Crystal record: Ti4AgAu3Zn8 (I4/mmm)

This crystal was derived from TiAuZn2 (P4/mmm) by replacing 25% of the Au by Ag in an ordered pattern.

Method
Structure relaxed by PBEsol in the program VASP. Relaxed separately: the machine-learned potential MACE-MPA-0.

Computing times, on virtual CPUs of a shared Intel Xeon server
Method | k-points | One run
PBEsol (VASP) | 6×6×6 | 2.7 min on 6 CPUs
r2SCAN (VASP) | 6×6×6 | 3.7 min on 12 CPUs
MACE-MPA-0 | n/a | under 1 s on 1 CPU
One run is the wall time to compute the 16-atom cell from scratch, at fixed geometry with those k-points, plus any analysis of its bands, orbitals and charges, which differs between methods.

The density of states is a broadened average over interpolated bands, and can be 20% or more from the value at the Fermi level itself.

Structure
Tetragonal, I4/mmm (No. 139), with a = 7.848 Å, c = 7.926 Å
Ti 8h (0.248, 0.248, 0)
Zn 16n (0, 0.249, 0.252)
Ag 2b (0, 0, 1/2)
Au 4c (0, 1/2, 0), 2a (0, 0, 0)

Properties
Formation energy (eV/atom): PBEsol gives −0.197, MACE-MPA-0 gives −0.184
Volume per atom (Å³): PBEsol gives 15.25, MACE-MPA-0 gives 16.05
Bulk modulus (GPa): MACE-MPA-0 gives 113
Density of states within 0.4 eV of E_F (states/eV per atom): PBEsol gives 0.87

It has no band gap in PBEsol, and the states at the Fermi level are mainly Ti d.

Stability
At 0 K, MACE-MPA-0 finds no imaginary vibration at the zone centre.